Relaxed structures: GeBi2Te4

In GeBi2Te4, one Te atom in 16 (3-fold site) was replaced by As, Sb or I. All runs used one cell of 28 atoms, in which the atoms and the lattice relaxed.

As substituting for Te (3-fold site) in GeBi2Te4 (R-3m), 1 in 16, relaxed in rev-vdW-DF2 (VASP):
{"group": "R3m", "cell": {"a": 8.647, "c": 41.237}, "sites": [["As", "3a", 0, 0, 0.3664], ["Bi", "3a", 0, 0, 0.0763], ["Bi", "3a", 0, 0, 0.9281], ["Bi", "9b", 0.0025, 0.5012, 0.9242], ["Bi", "9b", 0.0186, 0.5093, 0.072], ["Ge", "3a", 0, 0, 0.5027], ["Ge", "9b", 0.0071, 0.5035, 0.4981], ["Te", "3a", 0, 0, 0.2077], ["Te", "3a", 0, 0, 0.6343], ["Te", "3a", 0, 0, 0.7933], ["Te", "9b", 0.1674, 0.3348, 0.1268], ["Te", "9b", 0.1679, 0.3358, 0.5415], ["Te", "9b", 0.168, 0.336, 0.6985], ["Te", "9b", 0.1701, 0.3402, 0.9693]]}

Sb substituting for Te (3-fold site) in GeBi2Te4 (R-3m), 1 in 16, relaxed in rev-vdW-DF2 (VASP):
{"group": "R3m", "cell": {"a": 8.684, "c": 41.306}, "sites": [["Bi", "3a", 0, 0, 0.4263], ["Bi", "3a", 0, 0, 0.5768], ["Bi", "9b", 0.0011, 0.5005, 0.4241], ["Bi", "9b", 0.0094, 0.5047, 0.573], ["Ge", "3a", 0, 0, 0.0019], ["Ge", "9b", 0.0038, 0.5019, 0.9986], ["Sb", "3a", 0, 0, 0.8625], ["Te", "3a", 0, 0, 0.1341], ["Te", "3a", 0, 0, 0.2946], ["Te", "3a", 0, 0, 0.7081], ["Te", "9b", 0.1672, 0.3344, 0.6271], ["Te", "9b", 0.1672, 0.3345, 0.0414], ["Te", "9b", 0.1676, 0.3352, 0.1993], ["Te", "9b", 0.1684, 0.3367, 0.4684]]}

I substituting for Te (3-fold site) in GeBi2Te4 (R-3m), 1 in 16, relaxed in rev-vdW-DF2 (VASP):
{"group": "R3m", "cell": {"a": 8.803, "c": 41.162}, "sites": [["Bi", "3a", 0, 0, 0.4218], ["Bi", "3a", 0, 0, 0.5751], ["Bi", "9b", 0.1683, 0.3365, 0.7575], ["Bi", "9b", 0.1729, 0.3458, 0.9122], ["Ge", "3a", 0, 0, 0.9979], ["Ge", "9b", 0.171, 0.342, 0.3352], ["I", "3a", 0, 0, 0.8661], ["Te", "3a", 0, 0, 0.1334], ["Te", "3a", 0, 0, 0.2918], ["Te", "3a", 0, 0, 0.7068], ["Te", "9b", 0.0008, 0.5004, 0.7056], ["Te", "9b", 0.0012, 0.5006, 0.2927], ["Te", "9b", 0.0034, 0.5017, 0.8675], ["Te", "9b", 0.004, 0.502, 0.1316]]}
